Computed properties of Nb2Co2GaSb (I-42d)

The starting structure is a calculated one from the Open Quantum Materials Database.

We optimised the atoms and lattice with plane-wave r2SCAN in our DFT code, keeping the symmetry. We then ran the hybrid HSE06 (our DFT code) on the result. For comparison we relaxed it with PBEsol (our DFT code) and the machine-learned potential SevenNet-l3i5+D3(BJ).

Computing times, on virtual CPUs of a shared AMD EPYC server
Method | k-points | One run
r2SCAN (our DFT code) | 6×6×6 | 1.9 min on 1 CPU
r2SCAN (VASP) | 6×6×6 | not given
PBEsol (our DFT code) | 6×6×6 | 68 s on 1 CPU
r2SCAN+rVV10 (our DFT code) | 6×6×6 | 73 s on 1 CPU
HSE06 (our DFT code) | 4×4×4 | 2 min on 2 CPUs
sX-LDA (VASP) | 4×4×4 | not given
SevenNet-l3i5+D3(BJ) | n/a | under 1 s on 1 CPU
One run is the wall time to compute the 12-atom cell from scratch, at fixed geometry with those k-points, plus any analysis of its bands, orbitals and charges, which differs between methods.

The properties listed below are for a state with no moment on Co. Spin-orbit coupling is left out of the properties listed below, though the crystal holds Sb.

Band gap (eV): r2SCAN gives 0.98, HSE06 gives 1.26, PBEsol gives 0.75
Formation energy (eV/atom): r2SCAN gives −0.402, PBEsol gives −0.437, SevenNet-l3i5+D3(BJ) gives −0.304
Volume per atom (Å³): r2SCAN gives 16.36, PBEsol gives 16.08, SevenNet-l3i5+D3(BJ) gives 16.53
Bulk modulus (GPa): PBEsol gives 180, SevenNet-l3i5+D3(BJ) gives 177
Harmonic-mean hole mass (m_e): r2SCAN gives 0.57, PBEsol gives 0.51
Shear modulus (GPa): PBEsol gives 92, SevenNet-l3i5+D3(BJ) gives 40
Debye temperature from elasticity (K): PBEsol gives 433, SevenNet-l3i5+D3(BJ) gives 290
Highest TO phonon at Γ (cm⁻¹): PBEsol gives 296, SevenNet-l3i5+D3(BJ) gives 260

In r2SCAN the gap is direct; the conduction edge is mainly Nb d. HLE16 in the program VASP disagrees on the band gap, giving 0.26 eV.

At 0 K, PBEsol finds no imaginary vibration at the zone centre.

Tetragonal, I-42d (No. 122), with a = 5.817 Å, c = 11.602 Å
Co 8d (1/4, 0.252, 0.3750)
Ga 4a (0, 0, 0)
Nb 8c (0, 0, 0.2428)
Sb 4b (0, 0, 1/2)